Relaxed structures: KScTe4

In KScTe4, a fraction x of the Sc atoms was replaced by Y. Every composition used one cell of 12 atoms with 2 of these sites, and the atoms and the lattice relaxed.

KScTe4 (P4/nbm), relaxed in HSE06 (our DFT code):
{"group": "P4/nbm", "origin": 2, "cell": {"a": 6.67, "c": 8.718}, "sites": [["K", "2a", 0.25, 0.25, 0], ["Sc", "2b", 0.25, 0.25, 0.5], ["Te", "8m", 0.1021, 0.6021, 0.697]]}

KScTe4 (P4/nbm), relaxed in MS1 (VASP):
{"group": "P4/nbm", "origin": 2, "cell": {"a": 6.673, "c": 8.827}, "sites": [["K", "2a", 0.25, 0.25, 0], ["Sc", "2b", 0.25, 0.25, 0.5], ["Te", "8m", 0.1008, 0.6008, 0.6973]]}

KScTe4 (P4/nbm), relaxed in LDA (CP2K):
{"group": "P4/nbm", "origin": 2, "cell": {"a": 6.556, "c": 8.455}, "sites": [["K", "2a", 0.25, 0.25, 0], ["Sc", "2b", 0.25, 0.25, 0.5], ["Te", "8m", 0.0968, 0.5968, 0.7024]]}

K2YScTe8 (P422), relaxed in PBEsol (our DFT code):
{"group": "P422", "cell": {"a": 6.66, "c": 8.677}, "sites": [["K", "1a", 0, 0, 0], ["K", "1c", 0.5, 0.5, 0], ["Sc", "1d", 0.5, 0.5, 0.5], ["Te", "8p", 0.1586, 0.3596, 0.7035], ["Y", "1b", 0, 0, 0.5]]}

K2YScTe8 (P422), relaxed in r2SCAN (our DFT code):
{"group": "P422", "cell": {"a": 6.787, "c": 8.73}, "sites": [["K", "1a", 0, 0, 0], ["K", "1c", 0.5, 0.5, 0], ["Sc", "1d", 0.5, 0.5, 0.5], ["Te", "8p", 0.1542, 0.3619, 0.7048], ["Y", "1b", 0, 0, 0.5]]}

K2YScTe8 (P422), relaxed in MS1 (VASP):
{"group": "P422", "cell": {"a": 6.761, "c": 8.885}, "sites": [["K", "1a", 0, 0, 0], ["K", "1c", 0.5, 0.5, 0], ["Sc", "1d", 0.5, 0.5, 0.5], ["Te", "8p", 0.1557, 0.3622, 0.7019], ["Y", "1b", 0, 0, 0.5]]}

K2YScTe8 (P422), relaxed in LDA (CP2K):
{"group": "P422", "cell": {"a": 6.634, "c": 8.5}, "sites": [["K", "1a", 0, 0, 0], ["K", "1c", 0.5, 0.5, 0], ["Sc", "1d", 0.5, 0.5, 0.5], ["Te", "8p", 0.1596, 0.3578, 0.7073], ["Y", "1b", 0, 0, 0.5]]}

KYTe4 (P4/nbm), relaxed in PBEsol (our DFT code):
{"group": "P4/nbm", "origin": 2, "cell": {"a": 6.734, "c": 8.716}, "sites": [["K", "2a", 0.25, 0.25, 0], ["Te", "8m", 0.1024, 0.6024, 0.7089], ["Y", "2b", 0.25, 0.25, 0.5]]}

KYTe4 (P4/nbm), relaxed in r2SCAN (our DFT code):
{"group": "P4/nbm", "origin": 2, "cell": {"a": 6.868, "c": 8.767}, "sites": [["K", "2a", 0.25, 0.25, 0], ["Te", "8m", 0.1057, 0.6057, 0.7098], ["Y", "2b", 0.25, 0.25, 0.5]]}

KYTe4 (P4/nbm), relaxed in MS1 (VASP):
{"group": "P4/nbm", "origin": 2, "cell": {"a": 6.847, "c": 8.927}, "sites": [["K", "2a", 0.25, 0.25, 0], ["Te", "8m", 0.1052, 0.6052, 0.7067], ["Y", "2b", 0.25, 0.25, 0.5]]}

KYTe4 (P4/nbm), relaxed in LDA (CP2K):
{"group": "P4/nbm", "origin": 2, "cell": {"a": 6.704, "c": 8.527}, "sites": [["K", "2a", 0.25, 0.25, 0], ["Te", "8m", 0.1009, 0.6009, 0.713], ["Y", "2b", 0.25, 0.25, 0.5]]}
